Computed properties of Co6PtGe4 (P3m1)

This crystal was built from Ni6PtGe4 (P3m1; itself made from Ni7Ge4 by substitution) by replacing Ni by Co.

GPAW relaxed the cell in PBEsol, with GPAW's PBE PAW data sets, plane waves to 650 eV, Gaussian smearing of 0.1 eV. That geometry also served for r2SCAN (VASP). A copy was also relaxed with the machine-learned potential PET-OMat-S.

Computing times, on virtual CPUs of a shared Intel Xeon server
Method | k-points | One run
PBEsol (GPAW) | 9×9×3 | 4.4 min on 8 CPUs
r2SCAN (VASP) | 9×9×3 | not given
PET-OMat-S | n/a | under 1 s on 1 CPU
One run is the wall time to compute the 11-atom cell from scratch, at fixed geometry with those k-points, plus any analysis of its bands, orbitals and charges, which differs between methods.

The density of states is a broadened average over interpolated bands, and can be 20% or more from the value at the Fermi level itself. The spins were started parallel, and another order may lie lower.

Property | PBEsol | PET-OMat-S | r2SCAN
Formation energy (eV/atom) | −0.128 | −0.087 | n/a
Spin moment per atom (μB) | 0.32 | n/a | 0.56
Volume per atom (Å³) | 12.76 | 13.30 | n/a
Bulk modulus (GPa) | n/a | 155 | n/a
Density of states within 0.4 eV of E_F (states/eV per atom) | 1.08 | n/a | 0.70

It has no band gap in PBEsol, and the states at the Fermi level are mainly Co d. r2SCAN-L in the program VASP has no result, as it failed a test of convergence.

At 0 K, PET-OMat-S finds no imaginary vibration in a supercell of 44 atoms.

The crystal is trigonal (P3m1). Its primitive cell in POSCAR format:
Co6PtGe4
1.0
1.9745 0 3.4199
1.9745 0 -3.4199
0 10.3933 0
Co Ge Pt
6 4 1
Direct
0 0 0.3794
0 0 0.8706
0 0 0.093
0 0 0.63
0.6667 0.3333 0.5111
0.3333 0.6667 0.7564
0.6667 0.3333 0.2896
0.6667 0.3333 0.7506
0.3333 0.6667 0.9804
0.3333 0.6667 0.5208
0.3333 0.6667 0.2181